Crystal record: Ca3MgGe6 (Pm)

This crystal was derived from Mg2C3 (Pnnm) by replacing 75% of the Mg by Ca in an ordered pattern, then replacing C by Ge.

Structure relaxed by r2SCAN in our DFT code. Relaxed separately: the hybrid HSE06 (our DFT code).

Computing times, on virtual CPUs of a shared AMD EPYC server
Method | k-points | One run
r2SCAN (our DFT code) | 5×4×7 | 2.3 min on 1 CPU
r2SCAN (VASP) | 5×4×7 | not given
rSCAN (VASP) | 5×4×7 | not given
HSE06 (our DFT code) | 5×4×7 | 1.7 min on 6 CPUs
HISS (our DFT code) | 5×4×7 | 86 s on 6 CPUs
One run is the wall time to compute the 10-atom cell from scratch, at fixed geometry with those k-points, plus any analysis of its bands, orbitals and charges, which differs between methods.

An atom moved by 1.4 Å as the cell relaxed, so its bonds may not be those that it was built with. The cell's proportions changed by 64% as it relaxed. A machine-learned potential finds that this structure, once disturbed, distorts and gains at least 54 meV per atom. HSE06 tends to make a metal's bands too wide and its moments too large, so a GGA is often nearer to measurement. The density of states is a broadened average over interpolated bands, and can be 20% or more from the value at the Fermi level itself.

Property | r2SCAN | HSE06
Formation energy (eV/atom) | −0.283 | −0.225
Volume per atom (Å³) | 26.53 | 26.70
Density of states at E_F (states/eV per atom) | 0.15 | 0.10

It has no band gap in r2SCAN. It has none in HSE06 either. The machine-learned potential MACE-MPA-0 has no result, as it relaxes the crystal to another structure.

{"space_group": "Pm (No. 6)", "abc_angstrom": [6.719, 4.299, 9.187], "angles": [90, 91.19, 90], "sites": [["Ge", "1a", 0.8668, 0, 0.1469], ["Ge", "1b", 0.3798, 0.5, 0.3599], ["Ge", "1a", 0.9813, 0, 0.8947], ["Ge", "1a", 0.1506, 0, 0.3423], ["Ge", "1b", 0.6472, 0.5, 0.1503], ["Ge", "1b", 0.5247, 0.5, 0.6078], ["Ca", "1a", 0.2499, 0, 0.6609], ["Ca", "1a", 0.7277, 0, 0.4548], ["Ca", "1b", 0.2099, 0.5, 0.0473], ["Mg", "1b", 0.762, 0.5, 0.8352]]}